GaCu2Zn (P4/mmm)

This crystal was modelled from NiCu2Zn (P4/mmm) by replacing Ni by Ga.

PBE: plane-wave DFT (our DFT code), gave the structure
SevenNet-l3i5: machine-learned potential, relaxed for itself
optB86b-vdW: plane-wave DFT (VASP), relaxed for itself

Computing times, on virtual CPUs of a shared Intel Xeon (Granite Rapids) server
Method | k-points | One run
PBE (our DFT code) | 11×11×11 | 39 s on 1 CPU
optB86b-vdW (VASP) | 11×11×11 | not given
r2SCAN (VASP) | 11×11×11 | not given
SevenNet-l3i5 | n/a | under 1 s on 1 CPU
One run is the wall time to compute the 4-atom cell from scratch, at fixed geometry with those k-points, plus any analysis of its bands, orbitals and charges, which differs between methods.

The density of states is a broadened average over interpolated bands, and can be 20% or more from the value at the Fermi level itself. The Fermi velocity is from interpolated bands, which at times puts it 10 to 20% too low.

Property | PBE | SevenNet-l3i5 | optB86b-vdW
Formation energy (eV/atom) | −0.064 | −0.089 | −0.067
Volume per atom (Å³) | 13.40 | 13.39 | 13.07
Bulk modulus (GPa) | 108 | 111 | n/a
Density of states at E_F (states/eV per atom) | 0.25 | n/a | 0.25
Shear modulus (GPa) | 26 | 14 | n/a
Debye temperature from elasticity (K) | 256 | 189 | n/a
Highest phonon at Γ (cm⁻¹) | 203 | 198 | n/a
Mean Fermi velocity (10⁵ m/s) | 11.5 | n/a | 11.6

It has no band gap in PBE. Local-orbital LDA in the program SIESTA has no result, as it relaxes the crystal to another structure.

At 0 K, PBE finds no imaginary vibration at the zone centre.

The crystal is tetragonal, P4/mmm (No. 123), with a = 3.950 Å, c = 3.435 Å. Its sites are Ga 1a (0, 0, 0); Cu 2e (0, 1/2, 1/2); Zn 1c (1/2, 1/2, 0).